Cubic Ta3NbNi16Al4 from first principles

This crystal was built from NbCo4Al (F-43m) by replacing Co by Ni, then replacing 75% of the Nb by Ta in an ordered pattern.

We optimised the atoms and lattice with plane-wave r2SCAN in our DFT code, keeping the symmetry. We then ran BEEF-vdW (VASP) on the result. For comparison we relaxed it with the hybrid HSE06 (our DFT code) and the machine-learned potential PET-OMat-S.

Computing times, on virtual CPUs of a shared AMD EPYC server
Method | k-points | One run
r2SCAN (our DFT code) | 5×5×5 | 1.8 min on 1 CPU
BEEF-vdW (VASP) | 5×5×5 | not given
r2SCAN+rVV10 (our DFT code) | 5×5×5 | 62 s on 1 CPU
HSE06 (our DFT code) | 5×5×5 | 81 s on 16 CPUs
PET-OMat-S | n/a | under 1 s on 1 CPU
One run is the wall time to compute the 24-atom cell from scratch, at fixed geometry with those k-points, plus any analysis of its bands, orbitals and charges, which differs between methods.

The properties listed below are for a state with no moment on Ni. HSE06 tends to make a metal's bands too wide and its moments too large, so a GGA is often nearer to measurement. BEEF-vdW is a GGA with nonlocal correlation for dispersion forces, fitted with surface chemistry in mind. The density of states is a broadened average over interpolated bands, and can be 20% or more from the value at the Fermi level itself.

The crystal is cubic, P-43m (No. 215), with a = 6.627 Å. Its sites are Al 4e (0.250, 0.250, 0.750); Ni 12i (0.126, 0.126, 0.376), 4e (0.375, 0.375, 0.375); Ta 3c (0, 1/2, 1/2); Nb 1a (0, 0, 0).

At 0 K, PBEsol in our DFT code finds it unstable, with imaginary vibration at the zone centre (down to 84i cm⁻¹).

Property | r2SCAN | HSE06 | PET-OMat-S | BEEF-vdW
Formation energy (eV/atom) | −0.318 | −0.230 | −0.332 | n/a
Volume per atom (Å³) | 12.12 | 12.10 | 12.42 | n/a
Density of states within 0.4 eV of E_F (states/eV per atom) | 0.77 | 0.57 | n/a | 0.85

It has no band gap in r2SCAN, and the states at the Fermi level are mainly Ni d. It has none in HSE06 either.